Trigonal Li4CuF5 from first principles

This crystal was derived from Li4AgF5 (R-3m; itself made from LiF by substitution) by replacing Ag by Cu.

Method
Structure relaxed by PBE in the program VASP. Relaxed separately: the machine-learned potential PET-MAD-S 1.6.

Computing times, on virtual CPUs of a shared server
Method | k-points | One run
PBE (VASP) | 11×11×11 | 3.4 min on 2 CPUs
PET-MAD-S 1.6 | n/a | 1.6 s on 1 CPU
One run is the wall time to compute the 10-atom cell from scratch, at fixed geometry with those k-points, plus any analysis of its bands, orbitals and charges, which differs between methods.

A machine-learned potential finds that this structure, once disturbed, distorts and gains at least 70 meV per atom.

Properties
Property | PBE | PET-MAD-S 1.6
Band gap (eV) | 0.82 | n/a
Formation energy (eV/atom) | −2.527 | −2.751
Volume per atom (Å³) | 8.96 | 8.60
Harmonic-mean electron mass (m_e) | 1.594 | n/a

In PBE the gap is indirect; the valence edge is mainly Cu d.

Stability
At 0 K, PET-MAD-S 1.6 finds it unstable, with imaginary vibration at the zone centre (down to 68i cm⁻¹).

Structure
The crystal is trigonal (R-3m). Its primitive cell in extended XYZ format, in Å:
10
Lattice="2.8666 0 0 1.4333 -2.4825 0 0 -1.655 -12.5846" pbc="T T T"
Li 1.433 -2.483 -7.465
Li 2.867 -3.31 -9.815
Li 1.433 -0.828 -2.77
Li 2.867 -1.655 -5.12
F 2.867 -1.655 -8.637
F 1.433 -2.483 -10.951
F 2.867 -1.655 -1.633
F 1.433 -2.483 -3.947
F 1.433 -0.828 -6.292
Cu 0 0 0

Li has 6 F at 2.01 to 2.03 Å; Cu has 6 F at 2.33 Å.